Tetragonal MgLaAg2Al from first principles

MgLaAg2Al was built from MgLaCu2Al (I-4m2) by replacing Cu by Ag.

How was it computed?
PBEsol: plane-wave DFT, gave the structure
HSE06: hybrid DFT, relaxed for itself
PET-OMat-S: machine-learned potential, relaxed for itself
r2SCAN: meta-GGA DFT, relaxed for itself

Computing times, on virtual CPUs of a shared AMD EPYC server
Method | k-points | One run
PBEsol | 10×10×10 | 45 s on 1 CPU
r2SCAN | 10×10×10 | 41 s on 1 CPU
HSE06 | 8×8×8 | 54 s on 6 CPUs
HSEsol | 8×8×8 | 80 s on 6 CPUs
PET-OMat-S | n/a | under 1 s on 1 CPU
One run is the wall time to compute the 5-atom cell from scratch, at fixed geometry with those k-points, plus any analysis of its bands, orbitals and charges, which differs between methods.

PBEsol: This metal's shear constants change too much with the k-mesh or smearing to give. HSE06 tends to make a metal's bands too wide and its moments too large, so a GGA is often nearer to measurement. The density of states is a broadened average over interpolated bands, and can be 20% or more from the value at the Fermi level itself.

Where are the atoms?
{"space_group": "I-4m2 (No. 119)", "abc_angstrom": [4.311, 4.311, 11.848], "angles": [90, 90, 90], "sites": [["Mg", "2d", 0.5, 0, 0.25], ["Al", "2c", 0, 0.5, 0.25], ["Ag", "4e", 0, 0, 0.3853], ["La", "2a", 0, 0, 0]]}

What does the calculation predict?
Property | PBEsol | HSE06 | PET-OMat-S | r2SCAN
Formation energy (eV/atom) | −0.271 | −0.283 | −0.288 | −0.280
Volume per atom (Å³) | 22.02 | 22.93 | 22.92 | 22.66
Bulk modulus (GPa) | 71 | n/a | n/a | 68
Density of states at E_F (states/eV per atom) | 0.80 | 0.61 | n/a | 0.77
Highest phonon at Γ (cm⁻¹) | 268 | 255 | 250 | 259

It has no band gap in PBEsol. It has none in HSE06 or HSEsol either.

What is known of its stability?
At 0 K, PBEsol finds no imaginary vibration at the zone centre, though PET-OMat-S finds almost no stiffness against one strain.